Orthorhombic Hg3ZnS2Te2 from first principles

This crystal was derived from Cd3ZnS2Te2 (Pmm2; itself made from CdTe by substitution) by replacing Cd by Hg.

The geometry is from r2SCAN (our DFT code, 500 eV cutoff) under symmetry constraints. Single-point runs followed with the hybrid HSE06 (VASP). Values from PBEsol (our DFT code) and the machine-learned potential PET-MAD-S 1.6 follow a separate relaxation.

Computing times, on virtual CPUs of a shared AMD EPYC server
Method | k-points | One run
r2SCAN (our DFT code) | 6×6×2 | 56 s on 1 CPU
r2SCAN (GPAW) | 6×6×2 | not given
PBEsol (our DFT code) | 6×6×2 | 44 s on 1 CPU
rSCAN (VASP) | 6×6×2 | not given
OFR2 (VASP) | 6×6×2 | not given
HSE06 (VASP) | 3×3×1 | not given
PET-MAD-S 1.6 | n/a | 1.6 s on 1 CPU
One run is the wall time to compute the 8-atom cell from scratch, at fixed geometry with those k-points, plus any analysis of its bands, orbitals and charges, which differs between methods.

Spin-orbit coupling is left out of the properties listed below, though the crystal holds Hg and Te. The formation energy's elemental references include the S8 molecule.

The crystal is orthorhombic (Pmm2). Its primitive cell in POSCAR format:
Hg3ZnS2Te2
1.0
4.3684 0 0
0 4.3072 0
0 0 12.2165
S Zn Hg Te
2 1 3 2
Direct
0.5 0 0.8726
0 0.5 0.1042
0.5 0.5 0.78
0 0 0.9873
0.5 0.5 0.2194
0 0 0.511
0.5 0 0.3669
0 0.5 0.6586

Zn has 2 S at 2.43 and 2 Te at 2.64 Å.

At 0 K, r2SCAN finds no imaginary vibration at the zone centre, though local-orbital optB88-vdW in the program SIESTA finds a vibration that is very soft or unstable.

Band gap (eV): r2SCAN gives 0.00, HSE06 gives 0.22, PBEsol gives 0.00
Formation energy (eV/atom): r2SCAN gives −0.307, PBEsol gives −0.239, PET-MAD-S 1.6 gives −0.323
Volume per atom (Å³): r2SCAN gives 28.73, PBEsol gives 27.98, PET-MAD-S 1.6 gives 28.74
Bulk modulus (GPa): PBEsol gives 52, PET-MAD-S 1.6 gives 49
Shear modulus (GPa): PBEsol gives 16, PET-MAD-S 1.6 gives 17
Debye temperature from elasticity (K): PBEsol gives 163, PET-MAD-S 1.6 gives 166

It has no band gap in r2SCAN.